Relaxed structures: Y2Sc2InN5

One point defect at a time was put into Y2Sc2InN5: N vacancy (next to 2 Sc and 4 Y); Y-on-Sc antisite; Y vacancy. The perfect cell has 30 atoms. Its lattice was held, and the atoms relaxed.

A neutral N vacancy (next to 2 Sc and 4 Y) in Y2Sc2InN5 (C2/m), 30-atom cell, relaxed in PBEsol (VASP):
{"group": "C2/m", "cell": {"a": 10.995, "b": 9.961, "c": 8.056, "beta": 119.94}, "sites": [["In", "2c", 0, 0, 0.5], ["In", "4h", 0, 0.332, 0.5], ["N", "4g", 0, 0.3317, 0], ["N", "4i", 0.1082, 0.5, 0.4009], ["N", "4i", 0.2036, 0, 0.7932], ["N", "8j", 0.1112, 0.1654, 0.4016], ["N", "8j", 0.2051, 0.3322, 0.7944], ["Sc", "4i", 0.2147, 0, 0.3242], ["Sc", "8j", 0.2012, 0.3313, 0.3029], ["Y", "4i", 0.0995, 0.5, 0.8985], ["Y", "8j", 0.098, 0.1698, 0.8901]]}

A neutral Y-on-Sc antisite in Y2Sc2InN5 (C2/m), 30-atom cell, relaxed in PBEsol (VASP):
30
Lattice="-5.4973 -4.9807 0.0088 -5.4973 4.9807 0.0088 4.0095 0 -6.9878" pbc="T T T"
N -1.485 -1.663 -6.973
N -1.485 1.663 -6.973
N -6.964 0 -6.903
Y -2.992 0 -6.251
Y -2.984 -3.312 -6.219
Y -2.984 3.312 -6.219
N -4.56 -1.655 -5.538
N 0.944 0 -5.537
N -4.56 1.655 -5.538
Sc -0.494 -1.675 -4.86
Sc -0.494 1.675 -4.86
Sc -5.984 0 -4.837
N -1.869 -3.316 -4.168
N -1.885 0 -4.249
N -1.869 3.316 -4.168
In -3.515 -1.667 -3.482
In -8.968 0 -3.485
In -3.515 1.667 -3.482
N -5.064 -3.264 -2.824
N -5.113 0 -2.788
N -5.064 3.264 -2.824
Sc -6.499 -1.638 -2.142
Y -1 0 -2.146
Sc -6.499 1.638 -2.142
N -2.454 -1.698 -1.406
N -7.923 0 -1.443
N -2.454 1.698 -1.406
Y -4 -3.315 -0.72
Y -4.023 0 -0.712
Y -4 3.315 -0.72

A neutral Y vacancy in Y2Sc2InN5 (C2/m), 30-atom cell, spin-polarized, relaxed in PBEsol (VASP):
29
Lattice="-5.4973 -4.9807 0.0088 -5.4973 4.9807 0.0088 4.0095 0 -6.9878" pbc="T T T"
N -1.578 -1.768 -6.903
N -1.578 1.768 -6.903
Y -3.055 -3.361 -6.252
Y -2.906 0 -6.295
Y -3.055 3.361 -6.252
N -4.574 -1.67 -5.545
N -4.574 1.67 -5.545
N 0.955 0 -5.353
Sc -0.514 -1.656 -4.862
Sc -5.983 0 -4.878
Sc -0.514 1.656 -4.862
N -1.854 -3.327 -4.184
N -1.881 0 -4.179
N -1.854 3.327 -4.184
In -3.517 -1.605 -3.426
In -8.951 0 -3.43
In -3.517 1.605 -3.426
N -5.119 0 -2.912
N -5.096 -3.295 -2.786
N -5.096 3.295 -2.786
Sc -6.437 -1.625 -2.133
Sc -1.074 0 -2.114
Sc -6.437 1.625 -2.133
N -2.313 -1.751 -1.509
N -2.313 1.751 -1.509
N -7.905 0 -1.432
Y -4.005 -3.238 -0.744
Y -4.005 3.238 -0.744
N -0.014 0 -0.033
